Magnetic moments of Ba2Mn2CuO5 (Cmmm)

The starting structure is that of Sr2Cu3O5 (Cmmm), with the Cu on one of its sites replaced by Mn, and Sr replaced by Ba.

Method
VASP relaxed the atoms and the lattice in PBE+U, with PBE PAW potentials (O, Mn_pv, Cu, Ba_sv_GW), a 520 eV cutoff, Gaussian smearing of 0.05 eV, U = 3.9 eV on Mn d and 6×3×6 k-points along the computed cell's own vectors. r2SCAN was run once at that geometry, with no U, from the same starting spins. The spins are collinear and spin–orbit coupling is left out, so no moment has an orbital part. An atom's moment is the part within a sphere round it, so the atoms' moments needn't add up to the cell's. In a test, such moments on V to Ni lay typically 0.2 to 0.4 μB from measured ordered moments. In a test, a search of spin orders like the one below ended with antiparallel spins for three in four known antiferromagnets, and with parallel ones for seven in eight ferromagnets.

Computing times, on virtual CPUs of a shared Intel Xeon server
Method | k-points | Work | Runs | Total CPU time
PBE+U (VASP) | 6×3×6 | 1 cell of 20 atoms, relaxed | 13 | 11 h
r2SCAN (VASP) | 6×3×6 | 1 cell of 20 atoms, fixed geometry | 1 | 2.1 h
A total includes any relaxation, mostly from another method's geometry, and further runs for band edges, spin states, other properties or references, whose cells and meshes can differ.

In a metal, r2SCAN tends to overstate moments. The PBE+U formation energy is against the pure elements, each relaxed by the same method but with no U on Mn. It includes the fitted corrections of Wang et al. (2021) that the Materials Project uses: −0.687 eV for each O and −1.668 eV for each Mn. In a test on known compounds, such values lay typically 0.05 eV per atom from measured enthalpies, and over 0.18 in one case of ten. It doesn't show whether the crystal is stable against other compounds.

Structure
The crystal is orthorhombic (Cmmm). Its 20-atom cell in POSCAR format:
Ba2Mn2CuO5
1.0
3.9539 0 0
0 0 7.3491
1.9769 -11.4632 0
O Mn Cu Ba
10 4 2 4
Direct
0.7091 0 0.5818
0.2909 0 0.4182
0.8815 0 0.237
0.1185 0 0.763
0.5 0 0
0.7091 0.5 0.5818
0.2909 0.5 0.4182
0.8815 0.5 0.237
0.1185 0.5 0.763
0.5 0.5 0
0.2029 0 0.5943
0.7971 0 0.4057
0.2029 0.5 0.5943
0.7971 0.5 0.4057
0 0 0
0 0.5 0
0.595 0.75 0.81
0.405 0.75 0.19
0.595 0.25 0.81
0.405 0.25 0.19

Spin moments in μB, in the same order of atoms:
PBE+U: 0.01 −0.01 0.02 −0.02 0.00 −0.01 0.01 −0.02 0.02 0.00 4.22 −4.22 −4.22 4.22 0.00 0.00 0.00 0.00 0.00 0.00
r2SCAN: 0.03 −0.03 −0.02 0.02 0.00 −0.03 0.03 0.02 −0.02 0.00 4.03 −4.03 −4.03 4.03 0.00 0.00 0.00 0.00 0.00 0.00

Results
Net spin moment of the 20-atom cell: PBE+U gives 0.00 μB, r2SCAN gives 0.00 μB
Formation energy: PBE+U gives −2.119 eV/atom
Volume: PBE+U gives 16.65 Å³ per atom

In PBE+U the state given has antiparallel spins that cancel, and no gap or one of under 0.1 eV. Its spins started with sizes of 5 μB on Mn. The cell was doubled to hold this order. The crystal was first relaxed from a start with parallel spins, and two other patterns of signs were then tried at that geometry. The lower lay 22 meV per atom of Mn below the first state, so it was relaxed in its turn and is the one given. The first had parallel spins, with a net moment of 17.55 μB for this cell. An order that wasn't tried may lie lower. The relaxation kept the symmetry of the atoms and their starting spins. Any distortions of under 0.02 Å were then averaged out.